Relaxed structures: LiYPCl

Biaxial strain was applied to LiYPCl in the (0001) plane. Positive strain is tensile. The atoms and the rest of the lattice relaxed, so that the only stress is the imposed one.

LiYPCl (R3m), +0.75% biaxial strain in the (0001) plane, relaxed in PBE+D3(BJ) (GPAW):
{"group": "R3m", "cell": {"a": 3.975, "c": 18.803}, "sites": [["Cl", "3a", 0, 0, 0.7451], ["Li", "3a", 0, 0, 0.5227], ["P", "3a", 0, 0, 0.2458], ["Y", "3a", 0, 0, 0.9864]]}

LiYPCl (R3m), +1.5% biaxial strain in the (0001) plane, relaxed in PBE+D3(BJ) (GPAW):
{"group": "R3m", "cell": {"a": 4.004, "c": 18.708}, "sites": [["Cl", "3a", 0, 0, 0.2553], ["Li", "3a", 0, 0, 0.477], ["P", "3a", 0, 0, 0.754], ["Y", "3a", 0, 0, 0.0137]]}

LiYPCl (R3m), +2.25% biaxial strain in the (0001) plane, relaxed in PBE+D3(BJ) (GPAW):
{"group": "R3m", "cell": {"a": 4.034, "c": 18.61}, "sites": [["Cl", "3a", 0, 0, 0.7444], ["Li", "3a", 0, 0, 0.5232], ["P", "3a", 0, 0, 0.2462], ["Y", "3a", 0, 0, 0.9862]]}

LiYPCl (R3m), +2.25% biaxial strain in the (0001) plane, other dimensions held, relaxed in PBE+D3(BJ) (GPAW):
{"group": "R3m", "cell": {"a": 4.034, "c": 18.895}, "sites": [["Cl", "3a", 0, 0, 0.7431], ["Li", "3a", 0, 0, 0.5243], ["P", "3a", 0, 0, 0.2467], ["Y", "3a", 0, 0, 0.9859]]}
